Relaxed structures: Zr2MoAu

In Zr2MoAu, every Mo atom was replaced by Cr or W. Each began in the structure of Zr2MoAu, and the atoms and the lattice relaxed within its symmetry.

Zr2MoAu (Fm-3m), relaxed in MS-B86bl (VASP):
{"group": "Fm-3m", "cell": {"a": 6.718}, "sites": [["Au", "4b", 0, 0, 0.5], ["Mo", "4a", 0, 0, 0], ["Zr", "8c", 0.25, 0.25, 0.25]]}

Zr2MoAu (Fm-3m), relaxed in HSE12s (our DFT code):
{"group": "Fm-3m", "cell": {"a": 6.715}, "sites": [["Au", "4b", 0, 0, 0.5], ["Mo", "4a", 0, 0, 0], ["Zr", "8c", 0.25, 0.25, 0.25]]}

Zr2CrAu (Fm-3m), relaxed in PBEsol (our DFT code):
{"group": "Fm-3m", "cell": {"a": 6.578}, "sites": [["Au", "4b", 0, 0, 0.5], ["Cr", "4a", 0, 0, 0], ["Zr", "8c", 0.25, 0.25, 0.25]]}

Zr2CrAu (Fm-3m), relaxed in MS-B86bl (VASP) (doubtful: a missing or small moment may come from starting with too little spin, or none):
{"group": "Fm-3m", "cell": {"a": 6.632}, "sites": [["Au", "4b", 0, 0, 0.5], ["Cr", "4a", 0, 0, 0], ["Zr", "8c", 0.25, 0.25, 0.25]]}

Zr2CrAu (Fm-3m), relaxed in HSE06 (our DFT code) (doubtful: a missing or small moment may come from starting with too little spin, or none):
{"group": "Fm-3m", "cell": {"a": 6.636}, "sites": [["Au", "4b", 0, 0, 0.5], ["Cr", "4a", 0, 0, 0], ["Zr", "8c", 0.25, 0.25, 0.25]]}

Zr2CrAu (Fm-3m), relaxed in HSE12s (our DFT code) (doubtful: a missing or small moment may come from starting with too little spin, or none):
{"group": "Fm-3m", "cell": {"a": 6.647}, "sites": [["Au", "4b", 0, 0, 0.5], ["Cr", "4a", 0, 0, 0], ["Zr", "8c", 0.25, 0.25, 0.25]]}

Zr2WAu (Fm-3m), relaxed in PBEsol (our DFT code):
{"group": "Fm-3m", "cell": {"a": 6.677}, "sites": [["Au", "4b", 0, 0, 0.5], ["W", "4a", 0, 0, 0], ["Zr", "8c", 0.25, 0.25, 0.25]]}

Zr2WAu (Fm-3m), relaxed in MS-B86bl (VASP):
{"group": "Fm-3m", "cell": {"a": 6.717}, "sites": [["Au", "4b", 0, 0, 0.5], ["W", "4a", 0, 0, 0], ["Zr", "8c", 0.25, 0.25, 0.25]]}

Zr2WAu (Fm-3m), relaxed in HSE06 (our DFT code):
{"group": "Fm-3m", "cell": {"a": 6.724}, "sites": [["Au", "4b", 0, 0, 0.5], ["W", "4a", 0, 0, 0], ["Zr", "8c", 0.25, 0.25, 0.25]]}

Zr2WAu (Fm-3m), relaxed in HSE12s (our DFT code):
{"group": "Fm-3m", "cell": {"a": 6.727}, "sites": [["Au", "4b", 0, 0, 0.5], ["W", "4a", 0, 0, 0], ["Zr", "8c", 0.25, 0.25, 0.25]]}

Zr2CrAu (Fm-3m), held on the lattice of Zr2MoAu, spin-polarized, relaxed in r2SCAN (our DFT code):
{"group": "Fm-3m", "cell": {"a": 6.731}, "sites": [["Au", "4b", 0, 0, 0.5], ["Cr", "4a", 0, 0, 0], ["Zr", "8c", 0.25, 0.25, 0.25]]}

Zr2CrAu (Fm-3m), held on the lattice of Zr2MoAu, spin-polarized, relaxed in PBEsol (our DFT code):
{"group": "Fm-3m", "cell": {"a": 6.668}, "sites": [["Au", "4b", 0, 0, 0.5], ["Cr", "4a", 0, 0, 0], ["Zr", "8c", 0.25, 0.25, 0.25]]}

Zr2CrAu (Fm-3m), held on the lattice of Zr2MoAu, spin-polarized, relaxed in MS-B86bl (VASP):
{"group": "Fm-3m", "cell": {"a": 6.718}, "sites": [["Au", "4b", 0, 0, 0.5], ["Cr", "4a", 0, 0, 0], ["Zr", "8c", 0.25, 0.25, 0.25]]}

Zr2CrAu (Fm-3m), held on the lattice of Zr2MoAu, spin-polarized, relaxed in HSE06 (our DFT code) (doubtful):
{"group": "Fm-3m", "cell": {"a": 6.712}, "sites": [["Au", "4b", 0, 0, 0.5], ["Cr", "4a", 0, 0, 0], ["Zr", "8c", 0.25, 0.25, 0.25]]}

Zr2CrAu (Fm-3m), held on the lattice of Zr2MoAu, spin-polarized, relaxed in HSE12s (our DFT code) (doubtful):
{"group": "Fm-3m", "cell": {"a": 6.715}, "sites": [["Au", "4b", 0, 0, 0.5], ["Cr", "4a", 0, 0, 0], ["Zr", "8c", 0.25, 0.25, 0.25]]}
